Relaxed structures: ZrNbO4

One point defect at a time was put into ZrNbO4: O vacancy (4-fold site); Zr-on-Nb antisite; Zr vacancy. The perfect cell has 24 atoms. Its lattice was held, and the atoms relaxed.

A neutral O vacancy (4-fold site) in ZrNbO4 (P-4m2), 24-atom cell, relaxed in r2SCAN (VASP):
23
Lattice="0 7.1502 0 -7.1502 0 0 3.5751 3.5751 5.129" pbc="T T T"
Nb 0 3.594 0.071
Nb 0 7.131 0.071
O -5.432 3.607 0.991
O -1.718 3.607 0.991
O -5.432 7.118 0.991
O -1.718 7.118 0.991
O 0 1.788 1.546
O -3.575 5.363 1.535
O 0 5.363 1.465
O -3.575 1.788 1.578
Zr -5.314 1.788 2.513
Zr -1.836 1.788 2.513
Zr -1.676 5.363 2.656
Zr 1.676 5.363 2.656
O -1.723 3.526 3.628
O 1.723 3.526 3.628
O -1.723 7.199 3.628
O 1.723 7.199 3.628
O 0 5.363 4
O -3.575 5.363 4.204
O -3.575 8.938 4.187
Nb 0 7.577 4.981
Nb 0 10.298 4.981

A neutral O vacancy (4-fold site) in ZrNbO4 (P-4m2), 24-atom cell, relaxed in PBEsol (VASP):
23
Lattice="0 7.1172 0 -7.1172 0 0 3.5586 3.5586 5.0597" pbc="T T T"
Nb 0 3.571 0.06
Nb 0 7.105 0.06
O -5.39 3.584 0.997
O -1.727 3.584 0.997
O -5.39 7.091 0.997
O -1.727 7.091 0.997
O 0 5.338 1.419
O -3.559 1.779 1.523
O 0 1.779 1.511
O -3.559 5.338 1.486
Zr -5.287 1.779 2.488
Zr -1.831 1.779 2.488
Zr -1.678 5.338 2.6
Zr 1.678 5.338 2.6
O -1.706 3.52 3.599
O 1.706 3.52 3.599
O -1.706 7.156 3.599
O 1.706 7.156 3.599
O 0 5.338 3.964
O -3.559 5.338 4.119
O -3.559 8.896 4.1
Nb 0 7.491 4.926
Nb 0 10.302 4.926

A neutral Zr-on-Nb antisite in ZrNbO4 (P-4m2), 24-atom cell, relaxed in r2SCAN (VASP):
{"group": "I-4m2", "cell": {"a": 7.15, "c": 10.258}, "sites": [["Nb", "2a", 0, 0, 0], ["Nb", "4f", 0, 0.5, 0.5107], ["O", "8i", 0, 0.2112, 0.1468], ["O", "8i", 0, 0.2226, 0.6428], ["O", "8i", 0, 0.2678, 0.8968], ["O", "8i", 0, 0.2799, 0.3934], ["Zr", "2b", 0, 0, 0.5], ["Zr", "8h", 0.2469, 0.2531, 0.25]]}

A neutral Zr-on-Nb antisite in ZrNbO4 (P-4m2), 24-atom cell, relaxed in PBEsol (VASP):
{"group": "I-4m2", "cell": {"a": 7.117, "c": 10.119}, "sites": [["Nb", "2b", 0, 0, 0.5], ["Nb", "4f", 0, 0.5, 0.0123], ["O", "8i", 0, 0.2124, 0.644], ["O", "8i", 0, 0.2243, 0.1402], ["O", "8i", 0, 0.2645, 0.3954], ["O", "8i", 0, 0.2805, 0.891], ["Zr", "2a", 0, 0, 0], ["Zr", "8h", 0.2468, 0.2532, 0.75]]}

A neutral Zr vacancy in ZrNbO4 (P-4m2), 24-atom cell, relaxed in r2SCAN (VASP):
{"group": "I-4m2", "cell": {"a": 7.15, "c": 10.258}, "sites": [["Nb", "8g", 0.246, 0.246, 0.5], ["O", "8i", 0, 0.2166, 0.3745], ["O", "8i", 0, 0.2435, 0.8454], ["O", "8i", 0, 0.2436, 0.0805], ["O", "8i", 0, 0.2847, 0.5958], ["Zr", "2d", 0, 0.5, 0.75], ["Zr", "4e", 0, 0, 0.2507]]}

A neutral Zr vacancy in ZrNbO4 (P-4m2), 24-atom cell, relaxed in PBEsol (VASP):
{"group": "I-4m2", "cell": {"a": 7.117, "c": 10.119}, "sites": [["Nb", "8g", 0.2467, 0.2467, 0.5], ["O", "8i", 0, 0.2183, 0.3747], ["O", "8i", 0, 0.2435, 0.8485], ["O", "8i", 0, 0.2444, 0.0836], ["O", "8i", 0, 0.2828, 0.5981], ["Zr", "2d", 0, 0.5, 0.75], ["Zr", "4e", 0, 0, 0.2507]]}
